Relaxed structures: Zr3Ti4N7

A uniaxial stress strained Zr3Ti4N7 along [0001]. Positive strain is tensile. Indices refer to the conventional cell of the ordered crystal (R3m). On the cubic axes of the simpler crystal in which Ti and Zr aren't told apart, [0001] is of the type <111>. The atoms and the rest of the lattice relaxed, so that the only stress is the imposed one.

Zr3Ti4N7 (R3m), -1.5% uniaxial strain along [0001], relaxed in PBE (VASP):
{"group": "R3m", "cell": {"a": 3.132, "c": 52.532}, "sites": [["N", "3a", 0, 0, 0.075], ["N", "3a", 0, 0, 0.2096], ["N", "3a", 0, 0, 0.3572], ["N", "3a", 0, 0, 0.4981], ["N", "3a", 0, 0, 0.6457], ["N", "3a", 0, 0, 0.7866], ["N", "3a", 0, 0, 0.9277], ["Ti", "3a", 0, 0, 0.0013], ["Ti", "3a", 0, 0, 0.1423], ["Ti", "3a", 0, 0, 0.431], ["Ti", "3a", 0, 0, 0.8539], ["Zr", "3a", 0, 0, 0.2868], ["Zr", "3a", 0, 0, 0.5686], ["Zr", "3a", 0, 0, 0.7161]]}

Zr3Ti4N7 (R3m), +1.5% uniaxial strain along [0001], relaxed in PBE (VASP):
{"group": "R3m", "cell": {"a": 3.106, "c": 54.132}, "sites": [["N", "3a", 0, 0, 0.0752], ["N", "3a", 0, 0, 0.2095], ["N", "3a", 0, 0, 0.3571], ["N", "3a", 0, 0, 0.4981], ["N", "3a", 0, 0, 0.6458], ["N", "3a", 0, 0, 0.7866], ["N", "3a", 0, 0, 0.9277], ["Ti", "3a", 0, 0, 0.0013], ["Ti", "3a", 0, 0, 0.1423], ["Ti", "3a", 0, 0, 0.4309], ["Ti", "3a", 0, 0, 0.854], ["Zr", "3a", 0, 0, 0.2867], ["Zr", "3a", 0, 0, 0.5686], ["Zr", "3a", 0, 0, 0.7161]]}

Zr3Ti4N7 (R3m), +3% uniaxial strain along [0001], relaxed in PBE (VASP):
{"group": "R3m", "cell": {"a": 3.093, "c": 54.932}, "sites": [["N", "3a", 0, 0, 0.0753], ["N", "3a", 0, 0, 0.2094], ["N", "3a", 0, 0, 0.357], ["N", "3a", 0, 0, 0.4981], ["N", "3a", 0, 0, 0.6459], ["N", "3a", 0, 0, 0.7867], ["N", "3a", 0, 0, 0.9276], ["Ti", "3a", 0, 0, 0.0013], ["Ti", "3a", 0, 0, 0.1424], ["Ti", "3a", 0, 0, 0.4308], ["Ti", "3a", 0, 0, 0.854], ["Zr", "3a", 0, 0, 0.2867], ["Zr", "3a", 0, 0, 0.5687], ["Zr", "3a", 0, 0, 0.7161]]}

Zr3Ti4N7 (R3m), +3% uniaxial strain along [0001], other dimensions held, relaxed in PBE (VASP):
{"group": "R3m", "cell": {"a": 3.119, "c": 54.932}, "sites": [["N", "3a", 0, 0, 0.0723], ["N", "3a", 0, 0, 0.2134], ["N", "3a", 0, 0, 0.3542], ["N", "3a", 0, 0, 0.5019], ["N", "3a", 0, 0, 0.6429], ["N", "3a", 0, 0, 0.7905], ["N", "3a", 0, 0, 0.9249], ["Ti", "3a", 0, 0, 0.1459], ["Ti", "3a", 0, 0, 0.5692], ["Ti", "3a", 0, 0, 0.8577], ["Ti", "3a", 0, 0, 0.9987], ["Zr", "3a", 0, 0, 0.2839], ["Zr", "3a", 0, 0, 0.4313], ["Zr", "3a", 0, 0, 0.7133]]}
